Relaxed structures: Sn3Ge3N8

In Sn3Ge3N8, every Sn atom was replaced by Si, Zr or Hf. Each began in the structure of Sn3Ge3N8, and the atoms and the lattice relaxed within its symmetry.

Si3Ge3N8 (R3), relaxed in PBEsol (Quantum ESPRESSO):
{"group": "R3", "cell": {"a": 9.376, "c": 5.757}, "sites": [["Ge", "9b", 0.1672, 0.4555, 0.5835], ["N", "3a", 0, 0, 0.4415], ["N", "3a", 0, 0, 0.9408], ["N", "9b", 0.1405, 0.7906, 0.3425], ["N", "9b", 0.1514, 0.3558, 0.8639], ["Si", "9b", 0.1667, 0.7069, 0.0827]]}

Zr3Ge3N8 (R3), relaxed in PBEsol (Quantum ESPRESSO):
{"group": "R3", "cell": {"a": 9.413, "c": 6.834}, "sites": [["Ge", "9b", 0.1801, 0.4454, 0.5572], ["N", "3a", 0, 0, 0.527], ["N", "3a", 0, 0, 0.9449], ["N", "9b", 0.0215, 0.552, 0.0412], ["N", "9b", 0.112, 0.3561, 0.8075], ["Zr", "9b", 0.211, 0.4315, 0.1034]]}

Hf3Ge3N8 (R3), relaxed in PBEsol (Quantum ESPRESSO) (doubtful):
{"group": "R3", "cell": {"a": 9.964, "c": 6.47}, "sites": [["Ge", "9b", 0.1647, 0.4567, 0.573], ["Hf", "9b", 0.1747, 0.7282, 0.0904], ["N", "3a", 0, 0, 0.4695], ["N", "3a", 0, 0, 0.946], ["N", "9b", 0.1412, 0.351, 0.8261], ["N", "9b", 0.151, 0.807, 0.3719]]}
